Relaxed structures: PtSe2

Superlattices of PtSe2 and WSe2 were built with (0001) interfaces. Each has n planes of Pt and then n of W, and n was varied. Each stands free: its atoms and lattice relaxed, so the two kinds of layer share one in-plane lattice. The two pure crystals are given unstrained, in the same structure.

PtSe2 (R-3m), relaxed in r2SCAN+rVV10 (VASP):
{"group": "R-3m", "cell": {"a": 3.697, "c": 17.3}, "sites": [["Pt", "3a", 0, 0, 0], ["Se", "6c", 0, 0, 0.2568]]}

PtWSe4 (R-3m), 1 + 1 superlattice, unstable to distortion according to a learned potential, relaxed in r2SCAN+rVV10 (VASP):
{"group": "R-3m", "cell": {"a": 3.54, "c": 36.683}, "sites": [["Pt", "3b", 0, 0, 0.5], ["Se", "6c", 0, 0, 0.1281], ["Se", "6c", 0, 0, 0.376], ["W", "3a", 0, 0, 0]]}

PtWSe4 (R-3m), 1 + 1 superlattice, unstable to distortion according to a learned potential, relaxed in rev-vdW-DF2 (VASP):
{"group": "R-3m", "cell": {"a": 3.536, "c": 36.468}, "sites": [["Pt", "3b", 0, 0, 0.5], ["Se", "6c", 0, 0, 0.1272], ["Se", "6c", 0, 0, 0.377], ["W", "3a", 0, 0, 0]]}

PtWSe4 (R-3m), 2 + 2 superlattice, unstable to distortion according to a learned potential, relaxed in r2SCAN+rVV10 (VASP):
{"group": "R-3m", "cell": {"a": 3.537, "c": 73.522}, "sites": [["Pt", "6c", 0, 0, 0.3742], ["Se", "6c", 0, 0, 0.0601], ["Se", "6c", 0, 0, 0.188], ["Se", "6c", 0, 0, 0.3118], ["Se", "6c", 0, 0, 0.436], ["W", "6c", 0, 0, 0.124]]}

PtWSe4 (R-3m), 2 + 2 superlattice, unstable to distortion according to a learned potential, relaxed in rev-vdW-DF2 (VASP):
{"group": "R-3m", "cell": {"a": 3.533, "c": 73.062}, "sites": [["Pt", "6c", 0, 0, 0.1259], ["Se", "6c", 0, 0, 0.0646], ["Se", "6c", 0, 0, 0.1877], ["Se", "6c", 0, 0, 0.3123], ["Se", "6c", 0, 0, 0.4395], ["W", "6c", 0, 0, 0.3762]]}

WSe2 (R-3m), unstable to distortion according to a learned potential, relaxed in r2SCAN+rVV10 (VASP):
{"group": "R-3m", "cell": {"a": 3.299, "c": 19.53}, "sites": [["Se", "6c", 0, 0, 0.2466], ["W", "3a", 0, 0, 0]]}
